Relaxed structures: MgLaSn

In MgLaSn, one Mg atom in 12 was replaced by Ag or In. All runs used one cell of 36 atoms, in which the atoms and the lattice relaxed.

MgLaSn (P63/mmc), relaxed in PBEsol:
{"group": "P6_3/mmc", "cell": {"a": 4.969, "c": 7.498}, "sites": [["La", "2a", 0, 0, 0], ["Mg", "2c", "1/3", "2/3", 0.25], ["Sn", "2d", "1/3", "2/3", 0.75]]}

MgLaSn (P63/mmc), relaxed in r2SCAN+SOC:
{"group": "P6_3/mmc", "cell": {"a": 4.976, "c": 7.792}, "sites": [["La", "2a", 0, 0, 0], ["Mg", "2c", "1/3", "2/3", 0.25], ["Sn", "2d", "1/3", "2/3", 0.75]]}

Ag substituting for Mg in MgLaSn (P63/mmc), 1 in 12, relaxed in r2SCAN:
{"group": "P-62m", "cell": {"a": 8.598, "c": 15.639}, "sites": [["Ag", "1a", 0, 0, 0], ["La", "6i", 0, 0.666, 0.3751], ["La", "6i", 0, 0.6723, 0.123], ["Mg", "1b", 0, 0, 0.5], ["Mg", "2c", "1/3", "2/3", 0], ["Mg", "2d", "1/3", "2/3", 0.5], ["Mg", "6i", 0, 0.3339, 0.2474], ["Sn", "2e", 0, 0, 0.254], ["Sn", "3f", 0, 0.3329, 0], ["Sn", "3g", 0, 0.3339, 0.5], ["Sn", "4h", "1/3", "2/3", 0.249]]}

Ag substituting for Mg in MgLaSn (P63/mmc), 1 in 12, relaxed in PBEsol:
{"group": "P-62m", "cell": {"a": 8.58, "c": 15.029}, "sites": [["Ag", "1a", 0, 0, 0], ["La", "6i", 0, 0.6666, 0.3751], ["La", "6i", 0, 0.6721, 0.1233], ["Mg", "1b", 0, 0, 0.5], ["Mg", "2c", "1/3", "2/3", 0], ["Mg", "2d", "1/3", "2/3", 0.5], ["Mg", "6i", 0, 0.3341, 0.2482], ["Sn", "2e", 0, 0, 0.2542], ["Sn", "3f", 0, 0.3313, 0], ["Sn", "3g", 0, 0.3341, 0.5], ["Sn", "4h", "1/3", "2/3", 0.2491]]}

Ag substituting for Mg in MgLaSn (P63/mmc), 1 in 12, relaxed in r2SCAN+SOC:
{"group": "P-62m", "cell": {"a": 8.594, "c": 15.641}, "sites": [["Ag", "1a", 0, 0, 0], ["La", "6i", 0, 0.666, 0.3751], ["La", "6i", 0, 0.6724, 0.123], ["Mg", "1b", 0, 0, 0.5], ["Mg", "2c", "1/3", "2/3", 0], ["Mg", "2d", "1/3", "2/3", 0.5], ["Mg", "6i", 0, 0.3339, 0.2474], ["Sn", "2e", 0, 0, 0.2539], ["Sn", "3f", 0, 0.3329, 0], ["Sn", "3g", 0, 0.3339, 0.5], ["Sn", "4h", "1/3", "2/3", 0.249]]}

In substituting for Mg in MgLaSn (P63/mmc), 1 in 12, relaxed in r2SCAN:
{"group": "P-62m", "cell": {"a": 8.628, "c": 15.587}, "sites": [["In", "1a", 0, 0, 0], ["La", "6i", 0, 0.6671, 0.3754], ["La", "6i", 0, 0.6722, 0.1253], ["Mg", "1b", 0, 0, 0.5], ["Mg", "2c", "1/3", "2/3", 0], ["Mg", "2d", "1/3", "2/3", 0.5], ["Mg", "6i", 0, 0.335, 0.2502], ["Sn", "2e", 0, 0, 0.2568], ["Sn", "3f", 0, 0.3422, 0], ["Sn", "3g", 0, 0.3341, 0.5], ["Sn", "4h", "1/3", "2/3", 0.2504]]}

In substituting for Mg in MgLaSn (P63/mmc), 1 in 12, relaxed in PBEsol:
{"group": "P-62m", "cell": {"a": 8.619, "c": 14.963}, "sites": [["In", "1a", 0, 0, 0], ["La", "6i", 0, 0.6673, 0.3749], ["La", "6i", 0, 0.6719, 0.125], ["Mg", "1b", 0, 0, 0.5], ["Mg", "2c", "1/3", "2/3", 0], ["Mg", "2d", "1/3", "2/3", 0.5], ["Mg", "6i", 0, 0.3352, 0.2497], ["Sn", "2e", 0, 0, 0.2554], ["Sn", "3f", 0, 0.3417, 0], ["Sn", "3g", 0, 0.3339, 0.5], ["Sn", "4h", "1/3", "2/3", 0.2499]]}

In substituting for Mg in MgLaSn (P63/mmc), 1 in 12, relaxed in r2SCAN+SOC:
{"group": "P-62m", "cell": {"a": 8.624, "c": 15.592}, "sites": [["In", "1a", 0, 0, 0], ["La", "6i", 0, 0.6671, 0.3754], ["La", "6i", 0, 0.6724, 0.1253], ["Mg", "1b", 0, 0, 0.5], ["Mg", "2c", "1/3", "2/3", 0], ["Mg", "2d", "1/3", "2/3", 0.5], ["Mg", "6i", 0, 0.3351, 0.2501], ["Sn", "2e", 0, 0, 0.257], ["Sn", "3f", 0, 0.3422, 0], ["Sn", "3g", 0, 0.3341, 0.5], ["Sn", "4h", "1/3", "2/3", 0.2504]]}
